Relaxed structures: KAuS

In KAuS, one S atom in 8 was replaced by N, P or Bi. All runs used one cell of 24 atoms, in which the atoms and the lattice relaxed.

N substituting for S in KAuS (Cmcm), 1 in 8, spin-polarized, relaxed in r2SCAN:
{"group": "Fmm2", "cell": {"a": 12.527, "b": 13.711, "c": 15.241}, "sites": [["Au", "8c", 0, 0.1104, 0.385], ["Au", "8c", 0, 0.1291, 0.8702], ["Au", "16e", 0.2484, 0.1251, 0.6255], ["K", "4a", 0, 0, 0.1883], ["K", "4a", 0, 0, 0.6678], ["K", "8b", 0.25, 0.25, 0.3142], ["K", "8c", 0, 0.2438, 0.0624], ["K", "8d", 0.242, 0, 0.4385], ["N", "4a", 0, 0, 0.4709], ["S", "4a", 0, 0, 0.9681], ["S", "8b", 0.25, 0.25, 0.0236], ["S", "8c", 0, 0.2348, 0.2805], ["S", "8d", 0.2462, 0, 0.7271]]}

N substituting for S in KAuS (Cmcm), 1 in 8, spin-polarized, relaxed in PBEsol:
{"group": "Fmm2", "cell": {"a": 12.427, "b": 13.755, "c": 15.081}, "sites": [["Au", "8c", 0, 0.1098, 0.3849], ["Au", "8c", 0, 0.1292, 0.8694], ["Au", "16e", 0.2489, 0.1252, 0.6262], ["K", "4a", 0, 0, 0.1873], ["K", "4a", 0, 0, 0.6634], ["K", "8b", 0.25, 0.25, 0.3156], ["K", "8c", 0, 0.2441, 0.0626], ["K", "8d", 0.2419, 0, 0.4384], ["N", "4a", 0, 0, 0.4697], ["S", "4a", 0, 0, 0.9659], ["S", "8b", 0.25, 0.25, 0.0251], ["S", "8c", 0, 0.2342, 0.2818], ["S", "8d", 0.246, 0, 0.7267]]}

P substituting for S in KAuS (Cmcm), 1 in 8, spin-polarized, relaxed in r2SCAN:
{"group": "Fmm2", "cell": {"a": 12.697, "b": 13.345, "c": 15.721}, "sites": [["Au", "8c", 0, 0.1247, 0.8771], ["Au", "8c", 0, 0.1256, 0.3781], ["Au", "16e", 0.2493, 0.1247, 0.6228], ["K", "4a", 0, 0, 0.1922], ["K", "4a", 0, 0, 0.6928], ["K", "8b", 0.25, 0.25, 0.3093], ["K", "8c", 0, 0.2492, 0.0631], ["K", "8d", 0.2446, 0, 0.9357], ["P", "4a", 0, 0, 0.4777], ["S", "4a", 0, 0, 0.9801], ["S", "8b", 0.25, 0.25, 0.0207], ["S", "8c", 0, 0.2478, 0.7733], ["S", "8d", 0.25, 0, 0.2256]]}

P substituting for S in KAuS (Cmcm), 1 in 8, spin-polarized, relaxed in PBEsol:
{"group": "Fmm2", "cell": {"a": 12.594, "b": 13.106, "c": 15.719}, "sites": [["Au", "8c", 0, 0.1249, 0.8769], ["Au", "8c", 0, 0.1256, 0.3787], ["Au", "16e", 0.2489, 0.1246, 0.6226], ["K", "4a", 0, 0, 0.1929], ["K", "4a", 0, 0, 0.6926], ["K", "8b", 0.25, 0.25, 0.309], ["K", "8c", 0, 0.2498, 0.0628], ["K", "8d", 0.245, 0, 0.9358], ["P", "4a", 0, 0, 0.4796], ["S", "4a", 0, 0, 0.9801], ["S", "8b", 0.25, 0.25, 0.0199], ["S", "8c", 0, 0.2486, 0.7729], ["S", "8d", 0.2499, 0, 0.7261]]}

Bi substituting for S in KAuS (Cmcm), 1 in 8, spin-polarized, relaxed in r2SCAN:
{"group": "Fmm2", "cell": {"a": 12.781, "b": 13.579, "c": 15.874}, "sites": [["Au", "8c", 0, 0.1205, 0.882], ["Au", "8c", 0, 0.1414, 0.3743], ["Au", "16e", 0.2477, 0.1242, 0.6193], ["Bi", "4a", 0, 0, 0.4898], ["K", "4a", 0, 0, 0.2004], ["K", "4a", 0, 0, 0.7056], ["K", "8b", 0.25, 0.25, 0.3052], ["K", "8c", 0, 0.2408, 0.0665], ["K", "8d", 0.2353, 0, 0.93], ["S", "4a", 0, 0, 0.9864], ["S", "8b", 0.25, 0.25, 0.0204], ["S", "8c", 0, 0.233, 0.7719], ["S", "8d", 0.2496, 0, 0.2201]]}

Bi substituting for S in KAuS (Cmcm), 1 in 8, spin-polarized, relaxed in PBEsol:
{"group": "Fmm2", "cell": {"a": 12.633, "b": 13.236, "c": 15.962}, "sites": [["Au", "8c", 0, 0.1228, 0.8818], ["Au", "8c", 0, 0.1406, 0.3791], ["Au", "16e", 0.2453, 0.1235, 0.6169], ["Bi", "4a", 0, 0, 0.497], ["K", "4a", 0, 0, 0.2044], ["K", "4a", 0, 0, 0.7078], ["K", "8b", 0.25, 0.25, 0.3024], ["K", "8c", 0, 0.2383, 0.0674], ["K", "8d", 0.2367, 0, 0.9286], ["S", "4a", 0, 0, 0.985], ["S", "8b", 0.25, 0.25, 0.0177], ["S", "8c", 0, 0.2377, 0.7727], ["S", "8d", 0.2496, 0, 0.7193]]}
